Relaxed structures: Ge2SSe

Sheets with different numbers of (001) layers were taken from layered Ge2SSe, stacked as in the bulk. Indices refer to the conventional cell of the ordered crystal (P21/m). Each sheet stands free in vacuum, and its atoms and in-plane lattice relaxed.

A sheet of Ge2SSe (P21/m), 2 layers, relaxed in rVV10:
8
Lattice="3.8503 0 0 0 4.4512 0 0 0 21.0338" pbc="T T F"
Ge 0.963 3.938 6.547
Se 2.888 2.16 6.637
S 0.963 4.391 8.951
Ge 2.888 1.553 9.191
Ge 0.963 2.755 11.843
S 2.888 4.368 12.083
Se 0.963 2.148 14.397
Ge 2.888 0.37 14.487

A sheet of Ge2SSe (P21/m), 4 layers, relaxed in rVV10:
16
Lattice="3.8422 0 0 0 4.4667 0 0 0 32.0133" pbc="T T F"
Ge 0.961 3.943 6.544
Se 2.882 2.166 6.638
S 0.961 4.403 8.949
Ge 2.882 1.551 9.194
Ge 0.961 2.784 11.801
S 2.882 4.381 12.103
Se 0.961 2.158 14.352
Ge 2.882 0.397 14.533
Ge 0.961 3.782 17.481
Se 2.882 2.021 17.661
S 0.961 4.265 19.91
Ge 2.882 1.395 20.212
Ge 0.961 2.628 22.819
S 2.882 4.242 23.065
Se 0.961 2.013 25.375
Ge 2.882 0.236 25.47
